Relaxed structures: MgSnBi2

Hydrostatic pressure was applied to MgSnBi2. The atoms and the lattice relaxed at each pressure.

MgSnBi2 (I-42d), relaxed in TPSS (VASP):
{"group": "I-42d", "cell": {"a": 6.785, "c": 13.397}, "sites": [["Bi", "8d", 0.2462, 0.75, 0.125], ["Mg", "4a", 0, 0, 0], ["Sn", "4b", 0, 0, 0.5]]}

MgSnBi2 (I-42d), relaxed in mBEEF (VASP):
{"group": "I-42d", "cell": {"a": 6.734, "c": 13.271}, "sites": [["Bi", "8d", 0.2472, 0.75, 0.125], ["Mg", "4a", 0, 0, 0], ["Sn", "4b", 0, 0, 0.5]]}

MgSnBi2 (I-42d), at 1.5 GPa, relaxed in r2SCAN (VASP):
{"group": "I-42d", "cell": {"a": 6.638, "c": 13.135}, "sites": [["Bi", "8d", 0.2433, 0.75, 0.125], ["Mg", "4a", 0, 0, 0], ["Sn", "4b", 0, 0, 0.5]]}

MgSnBi2 (I-42d), at 1.5 GPa, relaxed in PBEsol (VASP):
{"group": "I-42d", "cell": {"a": 6.62, "c": 13.056}, "sites": [["Bi", "8d", 0.244, 0.75, 0.125], ["Mg", "4a", 0, 0, 0], ["Sn", "4b", 0, 0, 0.5]]}

MgSnBi2 (I-42d), at 1.5 GPa, relaxed in TPSS (VASP):
{"group": "I-42d", "cell": {"a": 6.684, "c": 13.208}, "sites": [["Bi", "8d", 0.2442, 0.75, 0.125], ["Mg", "4a", 0, 0, 0], ["Sn", "4b", 0, 0, 0.5]]}

MgSnBi2 (I-42d), at 1.5 GPa, relaxed in mBEEF (VASP):
{"group": "I-42d", "cell": {"a": 6.644, "c": 13.094}, "sites": [["Bi", "8d", 0.2455, 0.75, 0.125], ["Mg", "4a", 0, 0, 0], ["Sn", "4b", 0, 0, 0.5]]}

MgSnBi2 (I-42d), at 3 GPa, relaxed in r2SCAN (VASP):
{"group": "I-42d", "cell": {"a": 6.562, "c": 12.992}, "sites": [["Bi", "8d", 0.2418, 0.75, 0.125], ["Mg", "4a", 0, 0, 0], ["Sn", "4b", 0, 0, 0.5]]}

MgSnBi2 (I-42d), at 3 GPa, relaxed in PBEsol (VASP):
{"group": "I-42d", "cell": {"a": 6.543, "c": 12.908}, "sites": [["Bi", "8d", 0.2424, 0.75, 0.125], ["Mg", "4a", 0, 0, 0], ["Sn", "4b", 0, 0, 0.5]]}

MgSnBi2 (I-42d), at 3 GPa, relaxed in TPSS (VASP):
{"group": "I-42d", "cell": {"a": 6.601, "c": 13.053}, "sites": [["Bi", "8d", 0.2426, 0.75, 0.125], ["Mg", "4a", 0, 0, 0], ["Sn", "4b", 0, 0, 0.5]]}

MgSnBi2 (I-42d), at 3 GPa, relaxed in mBEEF (VASP):
{"group": "I-42d", "cell": {"a": 6.561, "c": 12.964}, "sites": [["Bi", "8d", 0.244, 0.75, 0.125], ["Mg", "4a", 0, 0, 0], ["Sn", "4b", 0, 0, 0.5]]}

MgSnBi2 (I-42d), at 6 GPa, relaxed in r2SCAN (VASP):
{"group": "I-42d", "cell": {"a": 6.429, "c": 12.779}, "sites": [["Bi", "8d", 0.2392, 0.75, 0.125], ["Mg", "4a", 0, 0, 0], ["Sn", "4b", 0, 0, 0.5]]}

MgSnBi2 (I-42d), at 6 GPa, relaxed in PBEsol (VASP):
{"group": "I-42d", "cell": {"a": 6.413, "c": 12.685}, "sites": [["Bi", "8d", 0.2396, 0.75, 0.125], ["Mg", "4a", 0, 0, 0], ["Sn", "4b", 0, 0, 0.5]]}

MgSnBi2 (I-42d), at 6 GPa, relaxed in TPSS (VASP):
{"group": "I-42d", "cell": {"a": 6.467, "c": 12.799}, "sites": [["Bi", "8d", 0.2399, 0.75, 0.125], ["Mg", "4a", 0, 0, 0], ["Sn", "4b", 0, 0, 0.5]]}

MgSnBi2 (I-42d), at 6 GPa, relaxed in mBEEF (VASP):
{"group": "I-42d", "cell": {"a": 6.422, "c": 12.768}, "sites": [["Bi", "8d", 0.2413, 0.75, 0.125], ["Mg", "4a", 0, 0, 0], ["Sn", "4b", 0, 0, 0.5]]}
